Computed properties of K2Si2O5 (I41/a)

K2Si2O5 was derived from Na2Si2O5 (I41/a) by replacing Na by K.

Structure relaxed by PBEsol in the program Quantum ESPRESSO. Also run on that structure: the hybrid HSEsol (VASP) and mBJ (VASP). Relaxed separately: the machine-learned potential MACE-MPA-0.

Computing times, on virtual CPUs of a shared server
Method | k-points | One run
PBEsol (Quantum ESPRESSO) | 3×3×3 | 4.9 min on 8 CPUs
mBJ (VASP) | 3×3×3 | not given
HSEsol (VASP) | 2×2×2 | not given
MACE-MPA-0 | n/a | under 1 s on 1 CPU
One run is the wall time to compute the 36-atom cell from scratch, at fixed geometry with those k-points, plus any analysis of its bands, orbitals and charges, which differs between methods.

Tetragonal, I41/a (No. 88, origin choice 1), with a = 12.375 Å, c = 7.689 Å
O 16f (0.1135, 0.1149, 1/3), 8c (0, 1/4, 0.125), 16f (0.1798, 0.1806, 0.007)
K 16f (0.5926, 0.1281, 0.079)
Si 16f (0.1185, 0.2082, 0.193)

Si has 4 O at 1.58 to 1.66 Å.

Property | Method and value
Band gap (eV) | PBEsol gives 4.50, HSEsol gives 6.10, mBJ gives 7.63
Formation energy (eV/atom) | PBEsol gives −2.598, MACE-MPA-0 gives −2.678
Volume per atom (Å³) | PBEsol gives 16.35, MACE-MPA-0 gives 16.85
Bulk modulus (GPa) | MACE-MPA-0 gives 67
Harmonic-mean electron mass (m_e) | PBEsol gives 0.517

In PBEsol the gap is direct; the valence edge is mainly O p; the conduction edge is mainly K s and O s.

At 0 K, MACE-MPA-0 finds it unstable, with imaginary vibration at the zone centre (down to 47i cm⁻¹).